Relaxed structures: WSn3O8

Biaxial strain was applied to WSn3O8 in the (100) plane. Positive strain is tensile. Indices refer to the conventional cell of the ordered crystal (Pmmm). On the tetragonal axes of the simpler crystal in which Sn and W aren't told apart, (100) is of the type {001}. The atoms and the rest of the lattice relaxed, so that the only stress is the imposed one.

WSn3O8 (Pmmm), -0.5% biaxial strain in the (100) plane, relaxed in PBEsol (VASP):
{"group": "Pmmm", "cell": {"a": 3.187, "b": 6.721, "c": 6.821}, "sites": [["O", "2o", 0.5, 0.2115, 0], ["O", "2p", 0.5, 0.3059, 0.5], ["O", "2q", 0, 0, 0.3036], ["O", "2r", 0, 0.5, 0.1917], ["Sn", "1a", 0, 0, 0], ["Sn", "1d", 0.5, 0, 0.5], ["Sn", "1g", 0, 0.5, 0.5], ["W", "1f", 0.5, 0.5, 0]]}

WSn3O8 (Pmmm), +0.5% biaxial strain in the (100) plane, relaxed in PBEsol (VASP):
{"group": "Pmmm", "cell": {"a": 3.161, "b": 6.789, "c": 6.89}, "sites": [["O", "2o", 0.5, 0.2142, 0], ["O", "2p", 0.5, 0.3059, 0.5], ["O", "2q", 0, 0, 0.3036], ["O", "2r", 0, 0.5, 0.1921], ["Sn", "1a", 0, 0, 0], ["Sn", "1d", 0.5, 0, 0.5], ["Sn", "1g", 0, 0.5, 0.5], ["W", "1f", 0.5, 0.5, 0]]}

WSn3O8 (Pmmm), +1% biaxial strain in the (100) plane, relaxed in PBEsol (VASP):
{"group": "Pmmm", "cell": {"a": 3.149, "b": 6.823, "c": 6.924}, "sites": [["O", "2o", 0.5, 0.2157, 0], ["O", "2p", 0.5, 0.306, 0.5], ["O", "2q", 0, 0, 0.3038], ["O", "2r", 0, 0.5, 0.1922], ["Sn", "1a", 0, 0, 0], ["Sn", "1d", 0.5, 0, 0.5], ["Sn", "1g", 0, 0.5, 0.5], ["W", "1f", 0.5, 0.5, 0]]}

WSn3O8 (Pmmm), +1% biaxial strain in the (100) plane, other dimensions held, relaxed in PBEsol (VASP):
{"group": "Pmmm", "cell": {"a": 3.174, "b": 6.823, "c": 6.924}, "sites": [["O", "2o", 0.5, 0.2157, 0], ["O", "2p", 0.5, 0.3066, 0.5], ["O", "2q", 0, 0, 0.3042], ["O", "2r", 0, 0.5, 0.1911], ["Sn", "1a", 0, 0, 0], ["Sn", "1d", 0.5, 0, 0.5], ["Sn", "1g", 0, 0.5, 0.5], ["W", "1f", 0.5, 0.5, 0]]}
